Relaxed structures: Si4C

In Si4C, every Si atom was replaced by Ge or Sn. Each began in the structure of Si4C, and the atoms and the lattice relaxed within its symmetry.

Si4C (Imma), unstable to distortion according to a learned potential, relaxed in PBEsol (Quantum ESPRESSO):
{"group": "Imma", "cell": {"a": 3.417, "b": 3.718, "c": 25.657}, "sites": [["C", "4e", 0, 0.25, 0.4828], ["Si", "4e", 0, 0.25, 0.0537], ["Si", "4e", 0, 0.25, 0.2799], ["Si", "4e", 0, 0.25, 0.667], ["Si", "4e", 0, 0.25, 0.8926]]}

Ge4C (Imma), held on the lattice of Si4C, relaxed in PBEsol (Quantum ESPRESSO):
{"group": "Imma", "cell": {"a": 3.417, "b": 3.718, "c": 25.656}, "sites": [["C", "4e", 0, 0.25, 0.0134], ["Ge", "4e", 0, 0.25, 0.2197], ["Ge", "4e", 0, 0.25, 0.448], ["Ge", "4e", 0, 0.25, 0.6059], ["Ge", "4e", 0, 0.25, 0.8336]]}
